Relaxed structures: CaMgScIn

In CaMgScIn, one Mg atom in 8 was replaced by Li, Ag or Cd. All runs used one cell of 32 atoms, in which the atoms and the lattice relaxed.

Li substituting for Mg in CaMgScIn (F-43m), 1 in 8, relaxed in r2SCAN:
{"group": "F-43m", "cell": {"a": 14.781}, "sites": [["Ca", "16e", 0.1249, 0.1249, 0.1249], ["Ca", "16e", 0.1268, 0.1268, 0.6268], ["In", "4a", 0, 0, 0], ["In", "4b", 0, 0, 0.5], ["In", "24g", 0.0001, 0.25, 0.25], ["Li", "4d", 0.25, 0.25, 0.75], ["Mg", "4c", 0.25, 0.25, 0.25], ["Mg", "24f", 0, 0, 0.2507], ["Sc", "16e", 0.1248, 0.1248, 0.3752], ["Sc", "16e", 0.1249, 0.1249, 0.8751]]}

Li substituting for Mg in CaMgScIn (F-43m), 1 in 8, relaxed in PBEsol:
{"group": "F-43m", "cell": {"a": 14.626}, "sites": [["Ca", "16e", 0.1249, 0.1249, 0.1249], ["Ca", "16e", 0.127, 0.127, 0.627], ["In", "4a", 0, 0, 0], ["In", "4b", 0, 0, 0.5], ["In", "24g", 0.0002, 0.25, 0.25], ["Li", "4d", 0.25, 0.25, 0.75], ["Mg", "4c", 0.25, 0.25, 0.25], ["Mg", "24f", 0, 0, 0.2507], ["Sc", "16e", 0.1248, 0.1248, 0.3752], ["Sc", "16e", 0.125, 0.125, 0.875]]}

Li substituting for Mg in CaMgScIn (F-43m), 1 in 8, relaxed in HSE06:
{"group": "F-43m", "cell": {"a": 14.801}, "sites": [["Ca", "16e", 0.1249, 0.1249, 0.1249], ["Ca", "16e", 0.1269, 0.1269, 0.6269], ["In", "4a", 0, 0, 0], ["In", "4b", 0, 0, 0.5], ["In", "24g", 0.0001, 0.25, 0.25], ["Li", "4d", 0.25, 0.25, 0.75], ["Mg", "4c", 0.25, 0.25, 0.25], ["Mg", "24f", 0, 0, 0.2507], ["Sc", "16e", 0.1247, 0.1247, 0.3753], ["Sc", "16e", 0.1249, 0.1249, 0.8751]]}

Ag substituting for Mg in CaMgScIn (F-43m), 1 in 8, relaxed in r2SCAN:
{"group": "F-43m", "cell": {"a": 14.75}, "sites": [["Ag", "4d", 0.25, 0.25, 0.75], ["Ca", "16e", 0.1237, 0.1237, 0.1237], ["Ca", "16e", 0.1282, 0.1282, 0.6282], ["In", "4a", 0, 0, 0], ["In", "4b", 0, 0, 0.5], ["In", "24g", 0.0053, 0.25, 0.25], ["Mg", "4c", 0.25, 0.25, 0.25], ["Mg", "24f", 0, 0, 0.2494], ["Sc", "16e", 0.1244, 0.1244, 0.3756], ["Sc", "16e", 0.1303, 0.1303, 0.8697]]}

Ag substituting for Mg in CaMgScIn (F-43m), 1 in 8, relaxed in PBEsol:
{"group": "F-43m", "cell": {"a": 14.596}, "sites": [["Ag", "4d", 0.25, 0.25, 0.75], ["Ca", "16e", 0.1237, 0.1237, 0.1237], ["Ca", "16e", 0.1282, 0.1282, 0.6282], ["In", "4a", 0, 0, 0], ["In", "4b", 0, 0, 0.5], ["In", "24g", 0.0053, 0.25, 0.25], ["Mg", "4c", 0.25, 0.25, 0.25], ["Mg", "24f", 0, 0, 0.2495], ["Sc", "16e", 0.1244, 0.1244, 0.3756], ["Sc", "16e", 0.1304, 0.1304, 0.8696]]}

Ag substituting for Mg in CaMgScIn (F-43m), 1 in 8, relaxed in HSE06:
{"group": "F-43m", "cell": {"a": 14.778}, "sites": [["Ag", "4d", 0.25, 0.25, 0.75], ["Ca", "16e", 0.1239, 0.1239, 0.1239], ["Ca", "16e", 0.1278, 0.1278, 0.6278], ["In", "4a", 0, 0, 0], ["In", "4b", 0, 0, 0.5], ["In", "24g", 0.0044, 0.25, 0.25], ["Mg", "4c", 0.25, 0.25, 0.25], ["Mg", "24f", 0, 0, 0.2496], ["Sc", "16e", 0.1246, 0.1246, 0.3754], ["Sc", "16e", 0.1295, 0.1295, 0.8705]]}

Cd substituting for Mg in CaMgScIn (F-43m), 1 in 8, relaxed in r2SCAN:
{"group": "F-43m", "cell": {"a": 14.778}, "sites": [["Ca", "16e", 0.1242, 0.1242, 0.1242], ["Ca", "16e", 0.1266, 0.1266, 0.6266], ["Cd", "4d", 0.25, 0.25, 0.75], ["In", "4a", 0, 0, 0], ["In", "4b", 0, 0, 0.5], ["In", "24g", 0.0042, 0.25, 0.25], ["Mg", "4c", 0.25, 0.25, 0.25], ["Mg", "24f", 0, 0, 0.2495], ["Sc", "16e", 0.1246, 0.1246, 0.3754], ["Sc", "16e", 0.1281, 0.1281, 0.8719]]}

Cd substituting for Mg in CaMgScIn (F-43m), 1 in 8, relaxed in PBEsol:
{"group": "F-43m", "cell": {"a": 14.623}, "sites": [["Ca", "16e", 0.1242, 0.1242, 0.1242], ["Ca", "16e", 0.1265, 0.1265, 0.6265], ["Cd", "4d", 0.25, 0.25, 0.75], ["In", "4a", 0, 0, 0], ["In", "4b", 0, 0, 0.5], ["In", "24g", 0.0039, 0.25, 0.25], ["Mg", "4c", 0.25, 0.25, 0.25], ["Mg", "24f", 0, 0, 0.2495], ["Sc", "16e", 0.1247, 0.1247, 0.3753], ["Sc", "16e", 0.128, 0.128, 0.872]]}

Cd substituting for Mg in CaMgScIn (F-43m), 1 in 8, relaxed in HSE06:
{"group": "F-43m", "cell": {"a": 14.803}, "sites": [["Ca", "16e", 0.1243, 0.1243, 0.1243], ["Ca", "16e", 0.1263, 0.1263, 0.6263], ["Cd", "4d", 0.25, 0.25, 0.75], ["In", "4a", 0, 0, 0], ["In", "4b", 0, 0, 0.5], ["In", "24g", 0.0036, 0.25, 0.25], ["Mg", "4c", 0.25, 0.25, 0.25], ["Mg", "24f", 0, 0, 0.2496], ["Sc", "16e", 0.1249, 0.1249, 0.3751], ["Sc", "16e", 0.1277, 0.1277, 0.8723]]}
